Relaxed structures: CdIn2O4

In CdIn2O4, one In atom in 16 was replaced by Zn or Ga. All runs used one cell of 56 atoms, in which the atoms and the lattice relaxed.

CdIn2O4 (Fd-3m), relaxed in SG4 (VASP):
{"group": "Fd-3m", "origin": 2, "cell": {"a": 9.213}, "sites": [["Cd", "8b", 0.125, 0.125, 0.625], ["In", "16c", 0, 0, 0], ["O", "32e", 0.013, 0.013, 0.237]]}

CdIn2O4 (Fd-3m), relaxed in r2SCAN+D3(BJ) (our DFT code):
{"group": "Fd-3m", "origin": 2, "cell": {"a": 9.175}, "sites": [["Cd", "8b", 0.125, 0.125, 0.625], ["In", "16c", 0, 0, 0], ["O", "32e", 0.013, 0.013, 0.237]]}

Zn substituting for In in CdIn2O4 (Fd-3m), 1 in 16, spin-polarized, relaxed in r2SCAN (our DFT code):
{"group": "R-3m", "cell": {"a": 13.002, "c": 15.82}, "sites": [["Cd", "6c", 0, 0, 0.3734], ["Cd", "18h", 0.0018, 0.5009, 0.6241], ["In", "9e", 0, 0.5, 0], ["In", "18g", 0, 0.2498, 0.5], ["In", "18h", 0.083, 0.1659, 0.1634], ["O", "6c", 0, 0, 0.235], ["O", "18h", 0.0012, 0.5006, 0.2375], ["O", "18h", 0.0729, 0.1457, 0.9168], ["O", "18h", 0.092, 0.184, 0.4206], ["O", "36i", 0.0171, 0.2577, 0.2447], ["Zn", "3a", 0, 0, 0]]}

Zn substituting for In in CdIn2O4 (Fd-3m), 1 in 16, spin-polarized, relaxed in PBEsol (our DFT code):
{"group": "R-3m", "cell": {"a": 12.988, "c": 15.799}, "sites": [["Cd", "6c", 0, 0, 0.3734], ["Cd", "18h", 0.002, 0.501, 0.624], ["In", "9e", 0, 0.5, 0], ["In", "18g", 0, 0.2498, 0.5], ["In", "18h", 0.083, 0.1659, 0.1634], ["O", "6c", 0, 0, 0.2354], ["O", "18h", 0.0013, 0.5006, 0.2379], ["O", "18h", 0.073, 0.1461, 0.917], ["O", "18h", 0.0917, 0.1834, 0.4205], ["O", "36i", 0.0166, 0.2574, 0.2448], ["Zn", "3a", 0, 0, 0]]}

Zn substituting for In in CdIn2O4 (Fd-3m), 1 in 16, spin-polarized, relaxed in r2SCAN+D3(BJ) (our DFT code):
{"group": "R-3m", "cell": {"a": 12.965, "c": 15.772}, "sites": [["Cd", "6c", 0, 0, 0.3734], ["Cd", "18h", 0.0018, 0.5009, 0.624], ["In", "9e", 0, 0.5, 0], ["In", "18g", 0, 0.2498, 0.5], ["In", "18h", 0.083, 0.166, 0.1634], ["O", "6c", 0, 0, 0.235], ["O", "18h", 0.0013, 0.5006, 0.2376], ["O", "18h", 0.0729, 0.1458, 0.917], ["O", "18h", 0.0919, 0.1838, 0.4205], ["O", "36i", 0.0169, 0.2576, 0.2447], ["Zn", "3a", 0, 0, 0]]}

Ga substituting for In in CdIn2O4 (Fd-3m), 1 in 16, relaxed in r2SCAN (our DFT code):
{"group": "R-3m", "cell": {"a": 12.985, "c": 15.805}, "sites": [["Cd", "6c", 0, 0, 0.3731], ["Cd", "18h", 0.003, 0.5015, 0.6239], ["Ga", "3a", 0, 0, 0], ["In", "9e", 0, 0.5, 0], ["In", "18g", 0, 0.25, 0.5], ["In", "18h", 0.0829, 0.1659, 0.1631], ["O", "6c", 0, 0, 0.2344], ["O", "18h", 0.0009, 0.5005, 0.2376], ["O", "18h", 0.0709, 0.1417, 0.9203], ["O", "18h", 0.092, 0.184, 0.4206], ["O", "36i", 0.0166, 0.2572, 0.2444]]}

Ga substituting for In in CdIn2O4 (Fd-3m), 1 in 16, relaxed in PBEsol (our DFT code):
{"group": "R-3m", "cell": {"a": 12.971, "c": 15.796}, "sites": [["Cd", "6c", 0, 0, 0.3732], ["Cd", "18h", 0.003, 0.5015, 0.6239], ["Ga", "3a", 0, 0, 0], ["In", "9e", 0, 0.5, 0], ["In", "18g", 0, 0.25, 0.5], ["In", "18h", 0.0829, 0.1659, 0.1632], ["O", "6c", 0, 0, 0.235], ["O", "18h", 0.0009, 0.5004, 0.238], ["O", "18h", 0.0711, 0.1422, 0.9203], ["O", "18h", 0.0917, 0.1834, 0.4205], ["O", "36i", 0.0161, 0.2569, 0.2446]]}

Ga substituting for In in CdIn2O4 (Fd-3m), 1 in 16, relaxed in SG4 (VASP):
{"group": "R-3m", "cell": {"a": 13.002, "c": 15.833}, "sites": [["Cd", "6c", 0, 0, 0.3732], ["Cd", "18h", 0.0031, 0.5015, 0.6239], ["Ga", "3a", 0, 0, 0], ["In", "9e", 0, 0.5, 0], ["In", "18g", 0, 0.25, 0.5], ["In", "18h", 0.0829, 0.1659, 0.1632], ["O", "6c", 0, 0, 0.2347], ["O", "18h", 0.0009, 0.5004, 0.2377], ["O", "18h", 0.071, 0.1419, 0.9202], ["O", "18h", 0.0919, 0.1837, 0.4205], ["O", "36i", 0.0164, 0.2571, 0.2445]]}

Ga substituting for In in CdIn2O4 (Fd-3m), 1 in 16, relaxed in r2SCAN+D3(BJ) (our DFT code):
{"group": "R-3m", "cell": {"a": 12.949, "c": 15.758}, "sites": [["Cd", "6c", 0, 0, 0.3731], ["Cd", "18h", 0.0031, 0.5015, 0.6238], ["Ga", "3a", 0, 0, 0], ["In", "9e", 0, 0.5, 0], ["In", "18g", 0, 0.2499, 0.5], ["In", "18h", 0.083, 0.1659, 0.163], ["O", "6c", 0, 0, 0.2345], ["O", "18h", 0.001, 0.5005, 0.2378], ["O", "18h", 0.0709, 0.1418, 0.9204], ["O", "18h", 0.0919, 0.1838, 0.4205], ["O", "36i", 0.0165, 0.2571, 0.2444]]}

Ga substituting for In in CdIn2O4 (Fd-3m), 1 in 16, relaxed in HSE06 (our DFT code):
{"group": "R-3m", "cell": {"a": 12.969, "c": 15.792}, "sites": [["Cd", "6c", 0, 0, 0.3732], ["Cd", "18h", 0.0029, 0.5014, 0.6241], ["Ga", "3a", 0, 0, 0], ["In", "9e", 0, 0.5, 0], ["In", "18g", 0, 0.25, 0.5], ["In", "18h", 0.0829, 0.1659, 0.1632], ["O", "6c", 0, 0, 0.2344], ["O", "18h", 0.0008, 0.5004, 0.2374], ["O", "18h", 0.0709, 0.1418, 0.9199], ["O", "18h", 0.0921, 0.1842, 0.4206], ["O", "36i", 0.0168, 0.2574, 0.2444]]}
